Relaxed structures: Pt2Pd3Si4

Hydrostatic pressure was applied to Pt2Pd3Si4. The atoms and the lattice relaxed at each pressure.

Pt2Pd3Si4 (P3m1), unstable to distortion according to a learned potential, relaxed in PBEsol+SOC (our DFT code):
{"group": "P3m1", "cell": {"a": 3.606, "c": 12.656}, "sites": [["Pd", "1a", 0, 0, 0.9806], ["Pd", "1b", "1/3", "2/3", 0.3412], ["Pd", "1c", "2/3", "1/3", 0.6941], ["Pt", "1a", 0, 0, 0.1978], ["Pt", "1b", "1/3", "2/3", 0.5507], ["Si", "1a", 0, 0, 0.778], ["Si", "1b", "1/3", "2/3", 0.1159], ["Si", "1c", "2/3", "1/3", 0.4523], ["Si", "1c", "2/3", "1/3", 0.8895]]}

Pt2Pd3Si4 (P3m1), unstable to distortion according to a learned potential, relaxed in BEEF-vdW (VASP):
{"group": "P3m1", "cell": {"a": 3.594, "c": 13.353}, "sites": [["Pd", "1a", 0, 0, 0.9849], ["Pd", "1b", "1/3", "2/3", 0.3432], ["Pd", "1c", "2/3", "1/3", 0.6939], ["Pt", "1a", 0, 0, 0.196], ["Pt", "1b", "1/3", "2/3", 0.5471], ["Si", "1a", 0, 0, 0.7854], ["Si", "1b", "1/3", "2/3", 0.1129], ["Si", "1c", "2/3", "1/3", 0.4523], ["Si", "1c", "2/3", "1/3", 0.8844]]}

Pt2Pd3Si4 (P3m1), unstable to distortion according to a learned potential, relaxed in r2SCAN+D3(BJ)-ATM+SOC (our DFT code):
{"group": "P3m1", "cell": {"a": 3.605, "c": 12.755}, "sites": [["Pd", "1a", 0, 0, 0.9797], ["Pd", "1b", "1/3", "2/3", 0.3413], ["Pd", "1c", "2/3", "1/3", 0.6944], ["Pt", "1a", 0, 0, 0.1967], ["Pt", "1b", "1/3", "2/3", 0.5496], ["Si", "1a", 0, 0, 0.7803], ["Si", "1b", "1/3", "2/3", 0.1168], ["Si", "1c", "2/3", "1/3", 0.4537], ["Si", "1c", "2/3", "1/3", 0.8875]]}

Pt2Pd3Si4 (P3m1), at 2.5 GPa, relaxed in r2SCAN (our DFT code):
{"group": "P3m1", "cell": {"a": 3.586, "c": 12.809}, "sites": [["Pd", "1a", 0, 0, 0.9807], ["Pd", "1b", "1/3", "2/3", 0.3418], ["Pd", "1c", "2/3", "1/3", 0.6945], ["Pt", "1a", 0, 0, 0.1968], ["Pt", "1b", "1/3", "2/3", 0.5494], ["Si", "1a", 0, 0, 0.7815], ["Si", "1b", "1/3", "2/3", 0.1154], ["Si", "1c", "2/3", "1/3", 0.4528], ["Si", "1c", "2/3", "1/3", 0.8871]]}

Pt2Pd3Si4 (P3m1), at 2.5 GPa, relaxed in PBEsol (GPAW):
{"group": "P3m1", "cell": {"a": 3.572, "c": 12.733}, "sites": [["Pd", "1a", 0, 0, 0.9827], ["Pd", "1b", "1/3", "2/3", 0.3418], ["Pd", "1c", "2/3", "1/3", 0.6936], ["Pt", "1a", 0, 0, 0.1985], ["Pt", "1b", "1/3", "2/3", 0.5506], ["Si", "1a", 0, 0, 0.7796], ["Si", "1b", "1/3", "2/3", 0.1133], ["Si", "1c", "2/3", "1/3", 0.4509], ["Si", "1c", "2/3", "1/3", 0.8889]]}

Pt2Pd3Si4 (P3m1), at 2.5 GPa, relaxed in PBEsol+SOC (our DFT code):
{"group": "P3m1", "cell": {"a": 3.575, "c": 12.659}, "sites": [["Pd", "1a", 0, 0, 0.9819], ["Pd", "1b", "1/3", "2/3", 0.3415], ["Pd", "1c", "2/3", "1/3", 0.6938], ["Pt", "1a", 0, 0, 0.1982], ["Pt", "1b", "1/3", "2/3", 0.5507], ["Si", "1a", 0, 0, 0.7791], ["Si", "1b", "1/3", "2/3", 0.1142], ["Si", "1c", "2/3", "1/3", 0.4516], ["Si", "1c", "2/3", "1/3", 0.889]]}

Pt2Pd3Si4 (P3m1), at 2.5 GPa, relaxed in BEEF-vdW (VASP):
{"group": "P3m1", "cell": {"a": 3.554, "c": 13.369}, "sites": [["Pd", "1a", 0, 0, 0.9867], ["Pd", "1b", "1/3", "2/3", 0.3435], ["Pd", "1c", "2/3", "1/3", 0.6933], ["Pt", "1a", 0, 0, 0.1966], ["Pt", "1b", "1/3", "2/3", 0.5472], ["Si", "1a", 0, 0, 0.786], ["Si", "1b", "1/3", "2/3", 0.1114], ["Si", "1c", "2/3", "1/3", 0.4514], ["Si", "1c", "2/3", "1/3", 0.8839]]}

Pt2Pd3Si4 (P3m1), at 2.5 GPa, relaxed in r2SCAN+D3(BJ)-ATM+SOC (our DFT code):
{"group": "P3m1", "cell": {"a": 3.573, "c": 12.759}, "sites": [["Pd", "1a", 0, 0, 0.9812], ["Pd", "1b", "1/3", "2/3", 0.3416], ["Pd", "1c", "2/3", "1/3", 0.6941], ["Pt", "1a", 0, 0, 0.1971], ["Pt", "1b", "1/3", "2/3", 0.5497], ["Si", "1a", 0, 0, 0.7815], ["Si", "1b", "1/3", "2/3", 0.115], ["Si", "1c", "2/3", "1/3", 0.4528], ["Si", "1c", "2/3", "1/3", 0.8871]]}

Pt2Pd3Si4 (P3m1), at 2.5 GPa, relaxed in HSE06 (our DFT code):
{"group": "P3m1", "cell": {"a": 3.511, "c": 13.159}, "sites": [["Pd", "1a", 0, 0, 0.9865], ["Pd", "1b", "1/3", "2/3", 0.3439], ["Pd", "1c", "2/3", "1/3", 0.6938], ["Pt", "1a", 0, 0, 0.1965], ["Pt", "1b", "1/3", "2/3", 0.5476], ["Si", "1a", 0, 0, 0.7844], ["Si", "1b", "1/3", "2/3", 0.1107], ["Si", "1c", "2/3", "1/3", 0.4514], ["Si", "1c", "2/3", "1/3", 0.8852]]}

Pt2Pd3Si4 (P3m1), at 2.5 GPa, relaxed in HISS (our DFT code):
{"group": "P3m1", "cell": {"a": 3.469, "c": 13.334}, "sites": [["Pd", "1a", 0, 0, 0.9895], ["Pd", "1b", "1/3", "2/3", 0.3447], ["Pd", "1c", "2/3", "1/3", 0.6929], ["Pt", "1a", 0, 0, 0.1964], ["Pt", "1b", "1/3", "2/3", 0.5463], ["Si", "1a", 0, 0, 0.7868], ["Si", "1b", "1/3", "2/3", 0.1094], ["Si", "1c", "2/3", "1/3", 0.4513], ["Si", "1c", "2/3", "1/3", 0.8827]]}

Pt2Pd3Si4 (P3m1), at 5 GPa, relaxed in r2SCAN (our DFT code):
{"group": "P3m1", "cell": {"a": 3.554, "c": 12.816}, "sites": [["Pd", "1a", 0, 0, 0.9822], ["Pd", "1b", "1/3", "2/3", 0.3421], ["Pd", "1c", "2/3", "1/3", 0.6941], ["Pt", "1a", 0, 0, 0.1972], ["Pt", "1b", "1/3", "2/3", 0.5494], ["Si", "1a", 0, 0, 0.7825], ["Si", "1b", "1/3", "2/3", 0.1137], ["Si", "1c", "2/3", "1/3", 0.4521], ["Si", "1c", "2/3", "1/3", 0.8867]]}

Pt2Pd3Si4 (P3m1), at 5 GPa, relaxed in PBEsol (GPAW):
{"group": "P3m1", "cell": {"a": 3.541, "c": 12.748}, "sites": [["Pd", "1a", 0, 0, 0.984], ["Pd", "1b", "1/3", "2/3", 0.3421], ["Pd", "1c", "2/3", "1/3", 0.6933], ["Pt", "1a", 0, 0, 0.1989], ["Pt", "1b", "1/3", "2/3", 0.5506], ["Si", "1a", 0, 0, 0.7806], ["Si", "1b", "1/3", "2/3", 0.1119], ["Si", "1c", "2/3", "1/3", 0.4504], ["Si", "1c", "2/3", "1/3", 0.8883]]}

Pt2Pd3Si4 (P3m1), at 5 GPa, relaxed in PBEsol+SOC (our DFT code):
{"group": "P3m1", "cell": {"a": 3.545, "c": 12.669}, "sites": [["Pd", "1a", 0, 0, 0.9831], ["Pd", "1b", "1/3", "2/3", 0.3417], ["Pd", "1c", "2/3", "1/3", 0.6935], ["Pt", "1a", 0, 0, 0.1985], ["Pt", "1b", "1/3", "2/3", 0.5507], ["Si", "1a", 0, 0, 0.7801], ["Si", "1b", "1/3", "2/3", 0.1128], ["Si", "1c", "2/3", "1/3", 0.451], ["Si", "1c", "2/3", "1/3", 0.8885]]}

Pt2Pd3Si4 (P3m1), at 5 GPa, relaxed in BEEF-vdW (VASP):
{"group": "P3m1", "cell": {"a": 3.52, "c": 13.377}, "sites": [["Pd", "1a", 0, 0, 0.988], ["Pd", "1b", "1/3", "2/3", 0.3437], ["Pd", "1c", "2/3", "1/3", 0.6927], ["Pt", "1a", 0, 0, 0.1972], ["Pt", "1b", "1/3", "2/3", 0.5472], ["Si", "1a", 0, 0, 0.7864], ["Si", "1b", "1/3", "2/3", 0.1104], ["Si", "1c", "2/3", "1/3", 0.4507], ["Si", "1c", "2/3", "1/3", 0.8835]]}

Pt2Pd3Si4 (P3m1), at 5 GPa, relaxed in r2SCAN+D3(BJ)-ATM+SOC (our DFT code):
{"group": "P3m1", "cell": {"a": 3.543, "c": 12.769}, "sites": [["Pd", "1a", 0, 0, 0.9825], ["Pd", "1b", "1/3", "2/3", 0.3419], ["Pd", "1c", "2/3", "1/3", 0.6938], ["Pt", "1a", 0, 0, 0.1975], ["Pt", "1b", "1/3", "2/3", 0.5497], ["Si", "1a", 0, 0, 0.7825], ["Si", "1b", "1/3", "2/3", 0.1134], ["Si", "1c", "2/3", "1/3", 0.4521], ["Si", "1c", "2/3", "1/3", 0.8867]]}

Pt2Pd3Si4 (P3m1), at 5 GPa, relaxed in HSE06 (our DFT code):
{"group": "P3m1", "cell": {"a": 3.481, "c": 13.178}, "sites": [["Pd", "1a", 0, 0, 0.9881], ["Pd", "1b", "1/3", "2/3", 0.3441], ["Pd", "1c", "2/3", "1/3", 0.6931], ["Pt", "1a", 0, 0, 0.1972], ["Pt", "1b", "1/3", "2/3", 0.5475], ["Si", "1a", 0, 0, 0.785], ["Si", "1b", "1/3", "2/3", 0.1097], ["Si", "1c", "2/3", "1/3", 0.4507], ["Si", "1c", "2/3", "1/3", 0.8846]]}

Pt2Pd3Si4 (P3m1), at 5 GPa, relaxed in HISS (our DFT code):
{"group": "P3m1", "cell": {"a": 3.443, "c": 13.337}, "sites": [["Pd", "1a", 0, 0, 0.9906], ["Pd", "1b", "1/3", "2/3", 0.3448], ["Pd", "1c", "2/3", "1/3", 0.6923], ["Pt", "1a", 0, 0, 0.197], ["Pt", "1b", "1/3", "2/3", 0.5464], ["Si", "1a", 0, 0, 0.787], ["Si", "1b", "1/3", "2/3", 0.1089], ["Si", "1c", "2/3", "1/3", 0.4507], ["Si", "1c", "2/3", "1/3", 0.8824]]}

Pt2Pd3Si4 (P3m1), at 10 GPa, relaxed in r2SCAN (our DFT code):
{"group": "P3m1", "cell": {"a": 3.502, "c": 12.819}, "sites": [["Pd", "1a", 0, 0, 0.9842], ["Pd", "1b", "1/3", "2/3", 0.3425], ["Pd", "1c", "2/3", "1/3", 0.6936], ["Pt", "1a", 0, 0, 0.1979], ["Pt", "1b", "1/3", "2/3", 0.5496], ["Si", "1a", 0, 0, 0.7838], ["Si", "1b", "1/3", "2/3", 0.1114], ["Si", "1c", "2/3", "1/3", 0.4509], ["Si", "1c", "2/3", "1/3", 0.8861]]}

Pt2Pd3Si4 (P3m1), at 10 GPa, relaxed in PBEsol (GPAW):
{"group": "P3m1", "cell": {"a": 3.488, "c": 12.772}, "sites": [["Pd", "1a", 0, 0, 0.9859], ["Pd", "1b", "1/3", "2/3", 0.3425], ["Pd", "1c", "2/3", "1/3", 0.6926], ["Pt", "1a", 0, 0, 0.1995], ["Pt", "1b", "1/3", "2/3", 0.5505], ["Si", "1a", 0, 0, 0.782], ["Si", "1b", "1/3", "2/3", 0.11], ["Si", "1c", "2/3", "1/3", 0.4495], ["Si", "1c", "2/3", "1/3", 0.8874]]}

Pt2Pd3Si4 (P3m1), at 10 GPa, relaxed in PBEsol+SOC (our DFT code):
{"group": "P3m1", "cell": {"a": 3.491, "c": 12.7}, "sites": [["Pd", "1a", 0, 0, 0.9852], ["Pd", "1b", "1/3", "2/3", 0.3422], ["Pd", "1c", "2/3", "1/3", 0.6929], ["Pt", "1a", 0, 0, 0.1991], ["Pt", "1b", "1/3", "2/3", 0.5506], ["Si", "1a", 0, 0, 0.7818], ["Si", "1b", "1/3", "2/3", 0.1106], ["Si", "1c", "2/3", "1/3", 0.45], ["Si", "1c", "2/3", "1/3", 0.8876]]}

Pt2Pd3Si4 (P3m1), at 10 GPa, relaxed in BEEF-vdW (VASP):
{"group": "P3m1", "cell": {"a": 3.461, "c": 13.397}, "sites": [["Pd", "1a", 0, 0, 0.9902], ["Pd", "1b", "1/3", "2/3", 0.344], ["Pd", "1c", "2/3", "1/3", 0.6917], ["Pt", "1a", 0, 0, 0.1983], ["Pt", "1b", "1/3", "2/3", 0.5472], ["Si", "1a", 0, 0, 0.787], ["Si", "1b", "1/3", "2/3", 0.109], ["Si", "1c", "2/3", "1/3", 0.4497], ["Si", "1c", "2/3", "1/3", 0.8829]]}

Pt2Pd3Si4 (P3m1), at 10 GPa, relaxed in r2SCAN+D3(BJ)-ATM+SOC (our DFT code):
{"group": "P3m1", "cell": {"a": 3.491, "c": 12.782}, "sites": [["Pd", "1a", 0, 0, 0.9846], ["Pd", "1b", "1/3", "2/3", 0.3423], ["Pd", "1c", "2/3", "1/3", 0.6932], ["Pt", "1a", 0, 0, 0.1981], ["Pt", "1b", "1/3", "2/3", 0.5497], ["Si", "1a", 0, 0, 0.7838], ["Si", "1b", "1/3", "2/3", 0.1112], ["Si", "1c", "2/3", "1/3", 0.4509], ["Si", "1c", "2/3", "1/3", 0.8861]]}

Pt2Pd3Si4 (P3m1), at 10 GPa, relaxed in HSE06 (our DFT code):
{"group": "P3m1", "cell": {"a": 3.423, "c": 13.238}, "sites": [["Pd", "1a", 0, 0, 0.9909], ["Pd", "1b", "1/3", "2/3", 0.3445], ["Pd", "1c", "2/3", "1/3", 0.6917], ["Pt", "1a", 0, 0, 0.1983], ["Pt", "1b", "1/3", "2/3", 0.5473], ["Si", "1a", 0, 0, 0.7861], ["Si", "1b", "1/3", "2/3", 0.1082], ["Si", "1c", "2/3", "1/3", 0.4497], ["Si", "1c", "2/3", "1/3", 0.8833]]}

Pt2Pd3Si4 (P3m1), at 10 GPa, relaxed in HISS (our DFT code):
{"group": "P3m1", "cell": {"a": 3.397, "c": 13.329}, "sites": [["Pd", "1a", 0, 0, 0.992], ["Pd", "1b", "1/3", "2/3", 0.3449], ["Pd", "1c", "2/3", "1/3", 0.6915], ["Pt", "1a", 0, 0, 0.1979], ["Pt", "1b", "1/3", "2/3", 0.5465], ["Si", "1a", 0, 0, 0.7872], ["Si", "1b", "1/3", "2/3", 0.1081], ["Si", "1c", "2/3", "1/3", 0.4498], ["Si", "1c", "2/3", "1/3", 0.882]]}
